Relaxed structures: SnSi4C5

One point defect at a time was put into SnSi4C5: Si vacancy (site 1 of 4); Si vacancy (site 4 of 4); Sn-on-Si antisite (site 4 of 4). The perfect cell has 30 atoms. Its lattice was held, and the atoms relaxed.

SnSi4C5 (P3m1), relaxed in PBEsol (VASP):
{"group": "P3m1", "cell": {"a": 3.174, "c": 13.071}, "sites": [["C", "1a", 0, 0, 0.0702], ["C", "1a", 0, 0, 0.4508], ["C", "1b", "1/3", "2/3", 0.6422], ["C", "1c", "2/3", "1/3", 0.2585], ["C", "1c", "2/3", "1/3", 0.8318], ["Si", "1a", 0, 0, 0.2117], ["Si", "1a", 0, 0, 0.5952], ["Si", "1b", "1/3", "2/3", 0.7868], ["Si", "1c", "2/3", "1/3", 0.4034], ["Sn", "1c", "2/3", "1/3", 0.9995]]}

A neutral Si vacancy (site 1 of 4) in SnSi4C5 (P3m1), 30-atom cell, spin-polarized, relaxed in PBEsol (VASP):
{"group": "P31m", "cell": {"a": 5.497, "c": 13.071}, "sites": [["C", "1a", 0, 0, 0.0725], ["C", "1a", 0, 0, 0.4374], ["C", "2b", "1/3", "2/3", 0.0707], ["C", "2b", "1/3", "2/3", 0.4491], ["C", "3c", 0, 0.331, 0.8323], ["C", "3c", 0, 0.3348, 0.2583], ["C", "3c", 0, 0.6149, 0.6466], ["Si", "1a", 0, 0, 0.2146], ["Si", "2b", "1/3", "2/3", 0.2129], ["Si", "2b", "1/3", "2/3", 0.5921], ["Si", "3c", 0, 0.3336, 0.4049], ["Si", "3c", 0, 0.6664, 0.7858], ["Sn", "3c", 0, 0.3318, 0.9989]]}

A neutral Si vacancy (site 4 of 4) in SnSi4C5 (P3m1), 30-atom cell, spin-polarized, relaxed in PBEsol (VASP):
{"group": "P31m", "cell": {"a": 5.497, "c": 13.071}, "sites": [["C", "1a", 0, 0, 0.2474], ["C", "1a", 0, 0, 0.8331], ["C", "2b", "1/3", "2/3", 0.2572], ["C", "2b", "1/3", "2/3", 0.8314], ["C", "3c", 0, 0.3308, 0.6426], ["C", "3c", 0, 0.6163, 0.4548], ["C", "3c", 0, 0.6652, 0.0709], ["Si", "2b", "1/3", "2/3", 0.4004], ["Si", "3c", 0, 0.3322, 0.7866], ["Si", "3c", 0, 0.6667, 0.2145], ["Si", "3c", 0, 0.6668, 0.5944], ["Sn", "1a", 0, 0, 0], ["Sn", "2b", "1/3", "2/3", 0.9984]]}

A neutral Sn-on-Si antisite (site 4 of 4) in SnSi4C5 (P3m1), 30-atom cell, relaxed in PBEsol (VASP):
{"group": "P31m", "cell": {"a": 5.497, "c": 13.071}, "sites": [["C", "1a", 0, 0, 0.2438], ["C", "1a", 0, 0, 0.8343], ["C", "2b", "1/3", "2/3", 0.2586], ["C", "2b", "1/3", "2/3", 0.8306], ["C", "3c", 0, 0.3296, 0.6442], ["C", "3c", 0, 0.6329, 0.4559], ["C", "3c", 0, 0.6622, 0.0675], ["Si", "2b", "1/3", "2/3", 0.4046], ["Si", "3c", 0, 0.3311, 0.7877], ["Si", "3c", 0, 0.6608, 0.5983], ["Si", "3c", 0, 0.6633, 0.2082], ["Sn", "1a", 0, 0, 0.0012], ["Sn", "1a", 0, 0, 0.4049], ["Sn", "2b", "1/3", "2/3", 0.9964]]}
